Relaxed structures: LiBa2Fe2N3

In LiBa2Fe2N3, every Li atom was replaced by Na, Cu or Ag. Each began in the structure of LiBa2Fe2N3, and the atoms and the lattice relaxed within its symmetry.

LiBa2Fe2N3 (C2/c), spin-polarized, relaxed in HSE06 (VASP):
{"group": "C2/c", "cell": {"a": 6.94, "b": 11.799, "c": 6.865, "beta": 93.83}, "sites": [["Ba", "8f", 0.2444, 0.0677, 0.4012], ["Fe", "8f", 0.1348, 0.2961, 0.1047], ["Li", "4e", 0, 0.1809, 0.75], ["N", "4e", 0, 0.4028, 0.25], ["N", "8f", 0.1318, 0.1437, 0.0025]]}

LiBa2Fe2N3 (C2/c), spin-polarized, relaxed in r2SCAN (VASP):
{"group": "C2/c", "cell": {"a": 6.881, "b": 11.779, "c": 6.79, "beta": 92.65}, "sites": [["Ba", "8f", 0.2463, 0.0691, 0.9016], ["Fe", "8f", 0.1351, 0.2943, 0.6066], ["Li", "4e", 0, 0.1859, 0.25], ["N", "4e", 0, 0.4013, 0.75], ["N", "8f", 0.136, 0.1445, 0.502]]}

CuBa2Fe2N3 (C2/c), spin-polarized, relaxed in PBEsol (VASP):
{"group": "C2/c", "cell": {"a": 6.829, "b": 11.569, "c": 6.532, "beta": 92.34}, "sites": [["Ba", "8f", 0.2488, 0.075, 0.3984], ["Cu", "4e", 0, 0.1833, 0.75], ["Fe", "8f", 0.1377, 0.2961, 0.1057], ["N", "4e", 0, 0.3992, 0.25], ["N", "8f", 0.1349, 0.1462, 0.0008]]}

CuBa2Fe2N3 (C2/c), spin-polarized, relaxed in r2SCAN (VASP):
{"group": "C2/c", "cell": {"a": 6.998, "b": 11.772, "c": 6.702, "beta": 92.91}, "sites": [["Ba", "8f", 0.2484, 0.0735, 0.396], ["Cu", "4e", 0, 0.1737, 0.75], ["Fe", "8f", 0.137, 0.2974, 0.1068], ["N", "4e", 0, 0.4027, 0.25], ["N", "8f", 0.1296, 0.146, 0.999]]}

AgBa2Fe2N3 (started in Cc), spin-polarized, relaxed in PBEsol (VASP):
{"group": "C2/c", "cell": {"a": 6.845, "b": 11.625, "c": 6.768, "beta": 90.14}, "sites": [["Ag", "4e", 0, 0.1874, 0.75], ["Ba", "8f", 0.249, 0.4285, 0.5995], ["Fe", "8f", 0.1352, 0.2951, 0.1048], ["N", "4e", 0, 0.3989, 0.25], ["N", "8f", 0.1513, 0.1427, 0.0238]]}

AgBa2Fe2N3 (started in Cc), spin-polarized, relaxed in r2SCAN (VASP):
{"group": "C2/c", "cell": {"a": 6.999, "b": 11.815, "c": 6.938, "beta": 90.89}, "sites": [["Ag", "4e", 0, 0.1807, 0.75], ["Ba", "8f", 0.2498, 0.4299, 0.6027], ["Fe", "8f", 0.1336, 0.2957, 0.1062], ["N", "4e", 0, 0.4019, 0.25], ["N", "8f", 0.1467, 0.1417, 0.0219]]}
